Relaxed structures: FeRh3Al2

Films of FeRh3Al2 with (101) faces were cut to different thicknesses. Each has the bulk's composition, and bare surfaces. Indices refer to the conventional cell of the ordered crystal (P4/mmm). On the cubic axes of the simpler crystal in which Al and Fe aren't told apart, (101) is of the type {310}. The in-plane lattice was held at the bulk's, and all atoms relaxed.

The (101) surface of FeRh3Al2 (P4/mmm), 5.6 Å film, spin-polarized, relaxed in r2SCAN:
12
Lattice="9.4578 0 0 0 2.978 0 0 0 17.6697" pbc="T T F"
Al 5.625 0 6.655
Rh 1.053 1.489 6.69
Fe 8.651 0 7.34
Rh 3.847 1.489 7.398
Rh 6.748 1.489 8.294
Al 1.968 0 8.413
Al 4.714 0 9.257
Rh 9.391 1.489 9.376
Fe 7.489 0 10.33
Rh 2.835 1.489 10.272
Al 1.057 0 11.015
Rh 5.628 1.489 10.98

The (101) surface of FeRh3Al2 (P4/mmm), 5.6 Å film, spin-polarized, relaxed in PBEsol:
12
Lattice="9.4474 0 0 0 2.9556 0 0 0 17.6697" pbc="T T F"
Al 5.653 0 6.654
Rh 1.047 1.478 6.7
Fe 8.623 0 7.332
Rh 3.847 1.478 7.389
Rh 6.75 1.478 8.325
Al 1.972 0 8.415
Al 4.702 0 9.255
Rh 9.372 1.478 9.344
Fe 7.498 0 10.338
Rh 2.827 1.478 10.281
Al 1.021 0 11.016
Rh 5.627 1.478 10.97

The (101) surface of FeRh3Al2 (P4/mmm), 8.4 Å film, spin-polarized, relaxed in r2SCAN:
18
Lattice="9.4578 0 0 0 2.978 0 0 0 20.477" pbc="T T F"
Al 5.614 0 6.643
Rh 1.036 1.489 6.64
Fe 8.648 0 7.299
Rh 3.866 1.489 7.452
Rh 6.747 1.489 8.296
Al 1.977 0 8.351
Al 4.788 0 9.295
Rh 0.036 1.489 9.308
Fe 7.607 0 10.238
Rh 2.878 1.489 10.238
Al 0.968 0 11.182
Rh 5.72 1.489 11.169
Al 3.779 0 12.126
Rh 8.467 1.489 12.181
Rh 1.89 1.489 13.025
Fe 6.566 0 13.178
Al 0.142 0 13.834
Rh 4.72 1.489 13.837

The (101) surface of FeRh3Al2 (P4/mmm), 8.4 Å film, spin-polarized, relaxed in PBEsol:
18
Lattice="9.4474 0 0 0 2.9556 0 0 0 20.477" pbc="T T F"
Al 5.635 0 6.637
Rh 1.018 1.478 6.659
Fe 8.617 0 7.311
Rh 3.867 1.478 7.454
Rh 6.741 1.478 8.314
Al 1.98 0 8.352
Al 4.793 0 9.302
Rh 0.032 1.478 9.297
Fe 7.599 0 10.238
Rh 2.875 1.478 10.238
Al 0.957 0 11.175
Rh 5.718 1.478 11.179
Al 3.77 0 12.125
Rh 8.456 1.478 12.163
Rh 1.883 1.478 13.023
Fe 6.58 0 13.166
Al 0.115 0 13.84
Rh 4.732 1.478 13.818

The (101) surface of FeRh3Al2 (P4/mmm), 11.2 Å film, spin-polarized, relaxed in r2SCAN:
24
Lattice="9.4578 0 0 0 2.978 0 0 0 23.2842" pbc="T T F"
Al 5.621 0 6.623
Rh 1.06 1.489 6.629
Fe 8.666 0 7.268
Rh 3.878 1.489 7.45
Al 2.002 0 8.344
Rh 6.762 1.489 8.277
Al 4.805 0 9.274
Rh 0.059 1.489 9.279
Fe 7.635 0 10.201
Rh 2.896 1.489 10.256
Al 0.983 0 11.152
Rh 5.734 1.489 11.159
Al 3.847 0 12.132
Rh 8.554 1.489 12.125
Rh 1.935 1.489 13.028
Fe 6.654 0 13.083
Al 0.026 0 14.01
Rh 4.772 1.489 14.005
Al 2.828 0 14.94
Rh 7.526 1.489 15.008
Rh 0.953 1.489 15.835
Fe 5.623 0 16.016
Al 8.667 0 16.661
Rh 3.771 1.489 16.655

The (101) surface of FeRh3Al2 (P4/mmm), 11.2 Å film, spin-polarized, relaxed in PBEsol:
24
Lattice="9.4474 0 0 0 2.9556 0 0 0 23.2842" pbc="T T F"
Al 5.641 0 6.632
Rh 1.033 1.478 6.659
Fe 8.627 0 7.308
Rh 3.87 1.478 7.452
Rh 6.744 1.478 8.31
Al 1.998 0 8.354
Al 4.8 0 9.283
Rh 0.05 1.478 9.279
Fe 7.623 0 10.223
Rh 2.888 1.478 10.261
Al 0.972 0 11.148
Rh 5.717 1.478 11.161
Al 3.854 0 12.136
Rh 8.555 1.478 12.124
Rh 1.938 1.478 13.024
Fe 6.649 0 13.061
Al 0.026 0 14.001
Rh 4.776 1.478 14.005
Al 2.828 0 14.93
Rh 7.529 1.478 14.974
Rh 0.955 1.478 15.832
Fe 5.646 0 15.976
Rh 3.792 1.478 16.625
Al 8.631 0 16.652
